Relaxed structures: Ba4SrO5

Shear strain was applied to Ba4SrO5 between [110] and [001]. The strain is the decrease of the right angle between them, in hundredths of a radian. Indices refer to the conventional cell of the ordered crystal (I4/m). On the cubic axes of the simpler crystal in which Sr and Ba aren't told apart, [001] is of the type <100> and [110] is of the type <210>. Only the atoms relaxed in the strained cells.

Ba4SrO5 (I4/m), relaxed in r2SCAN+D4:
{"group": "I4/m", "cell": {"a": 8.629, "c": 5.459}, "sites": [["Ba", "8h", 0.1014, 0.7023, 0.5], ["O", "2b", 0, 0, 0.5], ["O", "8h", 0.0954, 0.7138, 0], ["Sr", "2a", 0, 0, 0]]}

Ba4SrO5 (I4/m), +1.12% shear strain between [110] and [001], relaxed in r2SCAN:
{"group": "P-1", "cell": {"a": 5.472, "b": 6.672, "c": 6.7, "alpha": 80.6, "beta": 65.9, "gamma": 66.43}, "sites": [["Ba", "2i", 0.2023, 0.3991, 0.1961], ["Ba", "2i", 0.3983, 0.8039, 0.3991], ["O", "1d", 0.5, 0, 0], ["O", "2i", 0.0958, 0.1909, 0.6183], ["O", "2i", 0.2858, 0.6183, 0.8091], ["Sr", "1a", 0, 0, 0]]}

Ba4SrO5 (I4/m), +1.12% shear strain between [110] and [001], relaxed in PBEsol:
{"group": "P-1", "cell": {"a": 5.421, "b": 6.609, "c": 6.637, "alpha": 80.6, "beta": 65.9, "gamma": 66.43}, "sites": [["Ba", "2i", 0.2025, 0.1962, 0.3993], ["Ba", "2i", 0.3985, 0.3993, 0.8038], ["O", "1d", 0.5, 0, 0], ["O", "2i", 0.0955, 0.6177, 0.1905], ["O", "2i", 0.286, 0.8095, 0.6177], ["Sr", "1a", 0, 0, 0]]}

Ba4SrO5 (I4/m), +1.12% shear strain between [110] and [001], relaxed in r2SCAN+D4:
{"group": "P-1", "cell": {"a": 5.459, "b": 6.656, "c": 6.684, "alpha": 80.6, "beta": 65.9, "gamma": 66.43}, "sites": [["Ba", "2i", 0.2025, 0.1963, 0.399], ["Ba", "2i", 0.3986, 0.3991, 0.8037], ["O", "1d", 0.5, 0, 0], ["O", "2i", 0.0949, 0.6184, 0.1908], ["O", "2i", 0.2858, 0.8092, 0.6184], ["Sr", "1a", 0, 0, 0]]}

Ba4SrO5 (I4/m), +2.25% shear strain between [110] and [001], relaxed in r2SCAN:
{"group": "P-1", "cell": {"a": 5.473, "b": 6.644, "c": 6.7, "alpha": 80.81, "beta": 65.9, "gamma": 66.97}, "sites": [["Ba", "2i", 0.2022, 0.3992, 0.1961], ["Ba", "2i", 0.3981, 0.8039, 0.3991], ["O", "1d", 0.5, 0, 0], ["O", "2i", 0.0963, 0.1909, 0.6183], ["O", "2i", 0.2853, 0.6183, 0.8091], ["Sr", "1a", 0, 0, 0]]}

Ba4SrO5 (I4/m), +2.25% shear strain between [110] and [001], relaxed in PBEsol:
{"group": "P-1", "cell": {"a": 5.421, "b": 6.582, "c": 6.637, "alpha": 80.81, "beta": 65.9, "gamma": 66.98}, "sites": [["Ba", "2i", 0.2027, 0.1962, 0.3993], ["Ba", "2i", 0.3983, 0.3993, 0.8038], ["O", "1d", 0.5, 0, 0], ["O", "2i", 0.0948, 0.6177, 0.1905], ["O", "2i", 0.2854, 0.8095, 0.6177], ["Sr", "1a", 0, 0, 0]]}

Ba4SrO5 (I4/m), +2.25% shear strain between [110] and [001], relaxed in r2SCAN+D4:
{"group": "P-1", "cell": {"a": 5.459, "b": 6.628, "c": 6.684, "alpha": 80.81, "beta": 65.9, "gamma": 66.98}, "sites": [["Ba", "2i", 0.2027, 0.1963, 0.399], ["Ba", "2i", 0.3985, 0.3991, 0.8037], ["O", "1d", 0.5, 0, 0], ["O", "2i", 0.0944, 0.6184, 0.1908], ["O", "2i", 0.2853, 0.8092, 0.6184], ["Sr", "1a", 0, 0, 0]]}

Ba4SrO5 (I4/m), +3.38% shear strain between [110] and [001], relaxed in r2SCAN:
{"group": "P-1", "cell": {"a": 5.473, "b": 6.616, "c": 6.7, "alpha": 81.02, "beta": 65.89, "gamma": 67.52}, "sites": [["Ba", "2i", 0.2029, 0.1961, 0.3991], ["Ba", "2i", 0.3982, 0.3992, 0.8039], ["O", "1d", 0.5, 0, 0], ["O", "2i", 0.0939, 0.6184, 0.1909], ["O", "2i", 0.2849, 0.8091, 0.6183], ["Sr", "1a", 0, 0, 0]]}

Ba4SrO5 (I4/m), +3.38% shear strain between [110] and [001], relaxed in PBEsol:
{"group": "P-1", "cell": {"a": 5.421, "b": 6.554, "c": 6.637, "alpha": 81.02, "beta": 65.9, "gamma": 67.52}, "sites": [["Ba", "2i", 0.202, 0.3994, 0.1962], ["Ba", "2i", 0.3978, 0.8038, 0.3993], ["O", "1d", 0.5, 0, 0], ["O", "2i", 0.0975, 0.1904, 0.6176], ["O", "2i", 0.2847, 0.6177, 0.8095], ["Sr", "1a", 0, 0, 0]]}

Ba4SrO5 (I4/m), +3.38% shear strain between [110] and [001], relaxed in r2SCAN+D4:
{"group": "P-1", "cell": {"a": 5.46, "b": 6.6, "c": 6.684, "alpha": 81.02, "beta": 65.9, "gamma": 67.52}, "sites": [["Ba", "2i", 0.2029, 0.1963, 0.399], ["Ba", "2i", 0.3983, 0.3991, 0.8037], ["O", "1d", 0.5, 0, 0], ["O", "2i", 0.0939, 0.6184, 0.1908], ["O", "2i", 0.2848, 0.8092, 0.6183], ["Sr", "1a", 0, 0, 0]]}
